Relaxed structures: Ga8Se5S3

One point defect at a time was put into a sheet of Ga8Se5S3: S vacancy (site 1 of 3); Ga vacancy (site 1 of 8). The perfect cell has 32 atoms. Its lattice was held, and the atoms relaxed.

A sheet of Ga8Se5S3, relaxed in PBEsol (GPAW):
32
Lattice="12.7672 0 0 0 7.3819 0 0 0 17.8881" pbc="T T F"
Se 4.256 0 6.505
Se 1.016 1.845 6.527
Se 7.496 1.845 6.517
Se 4.256 3.691 6.505
Se 1.016 5.536 6.527
Se 7.496 5.536 6.517
S 10.638 0 6.686
S 10.638 3.691 6.686
Ga 6.4 0 7.714
Ga 3.174 1.845 7.713
Ga 6.4 3.691 7.714
Ga 3.174 5.536 7.713
Ga 12.726 0 7.753
Ga 9.62 1.845 7.751
Ga 12.726 3.691 7.753
Ga 9.62 5.536 7.751
Ga 6.365 0 10.156
Ga 12.739 0 10.195
Ga 3.206 1.845 10.157
Ga 9.607 1.845 10.196
Ga 6.365 3.691 10.156
Ga 12.739 3.691 10.195
Ga 3.206 5.536 10.157
Ga 9.607 5.536 10.196
S 4.256 0 11.203
S 4.256 3.691 11.203
S 10.639 0 11.26
S 10.639 3.691 11.26
Se 1.07 1.845 11.395
Se 7.44 1.845 11.378
Se 1.07 5.536 11.395
Se 7.44 5.536 11.378

A neutral S vacancy (site 1 of 3) in a sheet of Ga8Se5S3, 32-atom cell, relaxed in PBEsol (GPAW):
31
Lattice="12.7672 0 0 0 7.3819 0 0 0 17.8881" pbc="T T F"
Se 4.254 0 6.541
S 10.651 0 6.508
Se 1.027 1.835 6.539
Se 1.027 5.547 6.539
Se 7.486 1.845 6.556
Se 4.256 3.691 6.579
Se 7.486 5.537 6.556
S 10.669 3.691 6.672
Ga 12.672 0 7.739
Ga 9.67 1.797 7.666
Ga 9.67 5.585 7.666
Ga 6.388 0 7.757
Ga 3.161 1.832 7.763
Ga 6.408 3.691 7.77
Ga 12.758 3.691 7.76
Ga 3.161 5.55 7.763
Ga 9.772 1.721 10.138
Ga 9.772 5.661 10.138
Ga 6.38 0 10.195
Ga 12.305 0 10.184
Ga 3.159 1.816 10.209
Ga 6.422 3.691 10.212
Ga 12.758 3.691 10.195
Ga 3.159 5.566 10.209
S 4.247 3.691 11.223
S 10.635 3.691 11.184
S 4.266 0 11.255
Se 0.943 1.764 11.359
Se 7.579 1.81 11.354
Se 0.943 5.618 11.359
Se 7.579 5.571 11.354

A neutral Ga vacancy (site 1 of 8) in a sheet of Ga8Se5S3, 32-atom cell, spin-polarized, relaxed in PBEsol (GPAW):
31
Lattice="12.7672 0 0 0 7.3819 0 0 0 17.8881" pbc="T T F"
Se 4.346 0.002 6.402
Se 1.073 2.075 6.442
Se 4.368 3.803 6.361
Se 7.566 1.878 6.584
Se 7.604 5.608 6.616
S 10.6 3.772 6.791
Se 1.038 5.82 6.769
S 10.793 0.117 7.097
Ga 3.311 1.932 7.505
Ga 6.433 3.74 7.725
Ga 12.723 3.851 7.739
Ga 3.308 5.571 7.712
Ga 6.416 0.047 7.752
Ga 0.166 0.397 7.966
Ga 9.599 1.96 7.969
Ga 9.654 5.582 7.986
Ga 3.167 1.712 9.921
Ga 3.154 5.423 10.147
Ga 6.248 3.625 10.167
Ga 12.657 3.611 10.166
Ga 6.294 7.351 10.198
Se 0.703 1.154 10.294
Ga 9.542 1.774 10.413
Ga 9.571 5.558 10.423
S 4.139 7.336 11.149
S 4.103 3.519 11.153
Se 1.036 5.374 11.294
Se 7.298 1.827 11.446
S 10.638 3.643 11.359
Se 7.286 5.467 11.42
S 10.556 7.364 11.389
